Relaxed structures: Pb2ZrTiO6

Shear strain was applied to Pb2ZrTiO6 between [010] and [001]. The strain is the decrease of the right angle between them, in hundredths of a radian. Indices refer to the conventional cell of the ordered crystal (Imm2). Only the atoms relaxed in the strained cells.

Pb2ZrTiO6 (Imm2), +1.5% shear strain between [010] and [001], relaxed in PBE (VASP):
{"group": "Cm", "cell": {"a": 9.957, "b": 5.804, "c": 5.914, "beta": 125.58}, "sites": [["O", "2a", 0.24, 0.5, 0.1896], ["O", "2a", 0.2554, 0, 0.7023], ["O", "4b", 0.4924, 0.2484, 0.1928], ["O", "4b", 0.4959, 0.2343, 0.7068], ["Pb", "2a", 0.2558, 0.5, 0.7944], ["Pb", "2a", 0.269, 0, 0.3058], ["Ti", "2a", 0.0012, 0.5, 0.9991], ["Zr", "2a", 0.002, 0, 0.4957]]}

Pb2ZrTiO6 (Imm2), +3% shear strain between [010] and [001], relaxed in PBE (VASP):
{"group": "Cm", "cell": {"a": 9.886, "b": 5.804, "c": 5.915, "beta": 125.01}, "sites": [["O", "2a", 0.2388, 0.5, 0.1884], ["O", "2a", 0.2544, 0, 0.7024], ["O", "4b", 0.49, 0.2484, 0.1907], ["O", "4b", 0.4938, 0.2348, 0.7055], ["Pb", "2a", 0.2617, 0.5, 0.7991], ["Pb", "2a", 0.2733, 0, 0.3089], ["Ti", "2a", 0.0016, 0.5, 0.9987], ["Zr", "2a", 0.0025, 0, 0.496]]}

Pb2ZrTiO6 (Imm2), +4.5% shear strain between [010] and [001], relaxed in PBE (VASP):
{"group": "Cm", "cell": {"a": 9.814, "b": 5.804, "c": 5.916, "beta": 124.45}, "sites": [["O", "2a", 0.238, 0.5, 0.1879], ["O", "2a", 0.2538, 0, 0.7027], ["O", "4b", 0.4883, 0.2483, 0.1893], ["O", "4b", 0.4929, 0.235, 0.705], ["Pb", "2a", 0.2652, 0.5, 0.8023], ["Pb", "2a", 0.276, 0, 0.3104], ["Ti", "2a", 0.0016, 0.5, 0.9981], ["Zr", "2a", 0.0028, 0, 0.4961]]}
